Ru3CoCu3Al (R3m)

Ru3CoCu3Al was built from Ru3IrCu3Al (R3m; itself made from Cu3Al by substitution) by replacing Ir by Co.

Method
The geometry is from PBE (VASP, 500 eV cutoff) under symmetry constraints. Single-point runs followed with LDA (GPAW). Values from the machine-learned potential PET-OMat-S follow a separate relaxation.

Computing times, on virtual CPUs of a shared server
Method | k-points | One run
PBE (VASP) | 10×10×10 | not given
LDA (GPAW) | 10×10×10 | 32 min on 8 CPUs
PET-OMat-S | n/a | under 1 s on 1 CPU
One run is the wall time to compute the 8-atom cell from scratch, at fixed geometry with those k-points, plus any analysis of its bands, orbitals and charges, which differs between methods.

A machine-learned potential finds that this structure, once disturbed, distorts and gains at least 25 meV per atom. The density of states is a broadened average over interpolated bands, and can be 20% or more from the value at the Fermi level itself. The spins were started parallel, and another order may lie lower.

Properties
Formation energy (eV/atom): PBE gives 0.107, PET-OMat-S gives 0.118
Spin moment per atom (μB): PBE gives 0.25, LDA gives 0.22
Volume per atom (Å³): PBE gives 13.01, PET-OMat-S gives 12.97
Density of states at E_F (states/eV per atom): PBE gives 0.85, LDA gives 0.95

It has no band gap in PBE, and the states at the Fermi level are mainly Ru d and Co d.

Stability
At 0 K, PET-OMat-S finds it unstable against strain. In PBE it is unstable against its elements.

Structure
The crystal is trigonal (R3m). Its primitive cell in fractional coordinates:
a, b, c = 4.195, 4.195, 7.244 Å; α, β, γ = 90°, 106.83°, 120°
Al 0.9985 0.9992 0.9977
Cu 0.2626 0.6313 0.8939
Cu 0.5073 0.7537 0.261
Cu 0.239 0.1195 0.3585
Ru 0.4937 0.2469 0.7406
Ru 0.7537 0.8769 0.6306
Ru 0.7452 0.3726 0.1178
Co 0.9999 0.4999 0.4998